Trigonal Ti5VAl2C4 from first principles

Ti5VAl2C4 was built from Ti5NbAl2C4 (P3m1; itself made from Ti3AlC2 by substitution) by replacing Nb by V.

Structure relaxed by r2SCAN in a DFT program. Relaxed separately: the hybrid HSE06 and PBEsol.

Computing times, on virtual CPUs of a shared AMD EPYC server
Method | k-points | One run
r2SCAN | 13×13×2 | 60 s on 1 CPU
PBEsol | 13×13×2 | 44 s on 1 CPU
r2SCAN+SOC | 13×13×2 | 2.1 min on 2 CPUs
HSE06 | 12×12×2 | 95 s on 6 CPUs
HSE12s | 12×12×2 | 96 s on 6 CPUs
One run is the wall time to compute the 12-atom cell from scratch, at fixed geometry with those k-points, plus any analysis of its bands, orbitals and charges, which differs between methods.

The formation energy's elemental references include diamond-cubic C. The resistivity is only the part that phonons cause in a perfect, ordered crystal, by the Boltzmann equation with harmonic phonons and no thermal expansion. In tests, half of 74 compounds measured 1.1 to 2 times r2SCAN's value, or 1.2 to 2.1 times PBEsol's, in part from their defects. A quarter measured more, carbides often several times as much, and a few about a third less than was computed. The mean over directions is the inverse of the mean conductivity, and is near a polycrystal's value. HSE06 tends to make a metal's bands too wide and its moments too large, so a GGA is often nearer to measurement.

The crystal is trigonal (P3m1). Its primitive cell in extended XYZ format, in Å:
12
Lattice="3.0441 0 0 -1.5221 2.6363 0 0 0 18.447" pbc="T T T"
C 0 1.758 7.968
C 1.522 0.879 17.073
C 0 1.758 1.222
C 1.522 0.879 10.557
Al 0 0 13.935
Al 0 0 4.593
Ti 1.522 0.879 6.888
Ti 0 1.758 11.649
Ti 1.522 0.879 2.301
Ti 0 0 9.269
Ti 0 0 18.373
V 0 1.758 16.079

At 0 K, r2SCAN finds no imaginary vibration in a supercell of 600 atoms.

Property | Method and value
Formation energy (eV/atom) | r2SCAN gives −0.886, HSE06 gives −0.899, PBEsol gives −0.809
Volume per atom (Å³) | r2SCAN gives 12.34, HSE06 gives 12.15, PBEsol gives 12.11
Resistivity from phonons at 300 K (mean over directions), in μΩ cm | r2SCAN gives 32.9, PBEsol gives 32.7
Bulk modulus (GPa) | PBEsol gives 174

It has no band gap in r2SCAN, and the states at the Fermi level are mainly Ti d and V d. It has none in HSE06 or HSE12s either.